Computed properties of Mg2BeHgZn2Te3S3 (P1)

Mg2BeHgZn2Te3S3 was modelled from MgHgZnTe3 (Imm2; itself made from ZnTe by substitution) by replacing 50% of the Hg by Be in an ordered pattern, then replacing 50% of the Te by S in an ordered pattern.

r2SCAN: meta-GGA DFT (our DFT code), gave the structure
HSE06: hybrid DFT (VASP), at the r2SCAN geometry
PBEsol: plane-wave DFT (our DFT code), relaxed for itself

Computing times, on virtual CPUs of a shared AMD EPYC server
Method | k-points | One run
r2SCAN (our DFT code) | 4×4×4 | 2.6 min on 1 CPU
PBEsol (our DFT code) | 4×4×4 | 99 s on 1 CPU
r2SCAN+D4 (our DFT code) | 4×4×4 | 1.7 min on 1 CPU
DD-RSH-CAM (VASP) | 2×2×2 | not given
HSE06 (VASP) | 3×3×3 | not given
One run is the wall time to compute the 12-atom cell from scratch, at fixed geometry with those k-points, plus any analysis of its bands, orbitals and charges, which differs between methods. One run of DD-RSH-CAM (VASP) leaves out the run for its permittivity. Semilocal runs correct the energies, forces and stresses of HSE06 (VASP) for a coarse k-mesh, and a single run's time leaves them out.

Spin-orbit coupling is left out of the properties listed below, though the crystal holds Hg and Te. The formation energy's elemental references include the S8 molecule. The HSE06 k-mesh is coarse, which can put its gap about 0.05 eV off.

The crystal is triclinic (P1). Its primitive cell in POSCAR format:
Mg2BeHgZn2Te3S3
1.0
0.0111 -0.0047 -5.8858
5.8461 -0.0771 0.0002
-2.8071 -8.6631 -0.007
Mg Zn S Te Be Hg
2 2 3 3 1 1
Direct
0.499 0.37 0.6717
0.9864 0.7826 0.6658
0.9888 0.1994 0.3276
0.5009 0.6355 0.3226
0.7387 0.4898 0.4857
0.2261 0.3663 0.1694
0.2242 0.6395 0.8465
0.2541 0.9939 0.4911
0.7795 0.8119 0.1616
0.7886 0.1983 0.8465
0.0498 0.5043 0.0085
0.464 0.0083 0.0029

At 0 K, r2SCAN finds no imaginary vibration at the zone centre. Its r2SCAN energy of mixing from Mg2BeHgZn2Te6 and Mg2BeHgZn2S6 in the C2 structure is +41 meV/atom.

Band gap (eV): r2SCAN gives 1.64, HSE06 gives 2.11, PBEsol gives 1.21
Formation energy (eV/atom): r2SCAN gives −0.826, PBEsol gives −0.671
Volume per atom (Å³): r2SCAN gives 24.95, PBEsol gives 24.42
Mean static permittivity: r2SCAN gives 10.4

In r2SCAN the gap is direct in this ordered cell; the valence edge is mainly Te p and S p.